Ag2Pt2AlGa (Pm)

Ag2Pt2AlGa was derived from Au2Al (Pnma) by making a 1 + 1 superlattice of Al and Ga (010) planes, then replacing Au by Ag, then replacing 50% of the Ag by Pt in an ordered pattern.

How was it computed?
r2SCAN: meta-GGA DFT (our DFT code), gave the structure
PBEsol: plane-wave DFT (our DFT code), relaxed for itself
HISS+SOC: hybrid DFT (our DFT code), at the r2SCAN geometry

Computing times, on virtual CPUs of a shared AMD EPYC server
Method | k-points | One run
r2SCAN (our DFT code) | 10×5×3 | 2.7 min on 1 CPU
r2SCAN (GPAW) | 10×5×3 | not given
PBEsol (our DFT code) | 10×5×3 | 1.8 min on 1 CPU
revTPSS (VASP) | 10×5×3 | not given
MS-B86bl (VASP) | 10×5×3 | not given
HSE06 (our DFT code) | 10×5×3 | 2 min on 6 CPUs
HISS+SOC (our DFT code) | 10×5×3 | 8.1 min on 16 CPUs
One run is the wall time to compute the 12-atom cell from scratch, at fixed geometry with those k-points, plus any analysis of its bands, orbitals and charges, which differs between methods.

HISS+SOC tends to make a metal's bands too wide and its moments too large, so a GGA is often nearer to measurement. HISS is a doubly range-separated hybrid on PBE, with exact exchange only at middle range. The density of states is a broadened average over interpolated bands, and can be 20% or more from the value at the Fermi level itself.

Where are the atoms?
data_Ag2Pt2AlGa
_symmetry_space_group_name_H-M 'Pm'
_symmetry_Int_Tables_number 6
_cell_length_a 7.012
_cell_length_b 2.843
_cell_length_c 9.44
_cell_angle_alpha 90
_cell_angle_beta 90.36
_cell_angle_gamma 90
loop_
_atom_site_label
_atom_site_fract_x
_atom_site_fract_y
_atom_site_fract_z
Ga1 0.3517 0 0.7592
Al1 0.6189 0.5 0.1981
Al2 0.1378 0.5 0.2751
Ga2 0.8917 0 0.6983
Ag1 0.4275 0 0.4026
Pt1 0.6005 0.5 0.6307
Ag2 0.0874 0.5 0.9031
Pt2 0.9057 0 0.1285
Pt3 0.3439 0 0.0998
Ag3 0.6544 0.5 0.9223
Pt4 0.1475 0.5 0.5655
Ag4 0.8329 0 0.4169

What is known of its stability?
At 0 K, the machine-learned potential SevenNet-l3i5 finds a vibration that is very soft or unstable. Its r2SCAN energy of mixing from Ag4AlGa and Pt4AlGa in the Pmc21 structure is −83 meV/atom.

What does the calculation predict?
Method | Formation energy (eV/atom) | Volume per atom (Å³) | Density of states within 0.4 eV of E_F (states/eV per atom)
r2SCAN | −0.421 | 15.68 | 0.24
PBEsol | −0.421 | 15.29 | 0.25
HISS+SOC | n/a | n/a | 0.19

It has no band gap in r2SCAN. It has none in HSE06 or HISS+SOC either.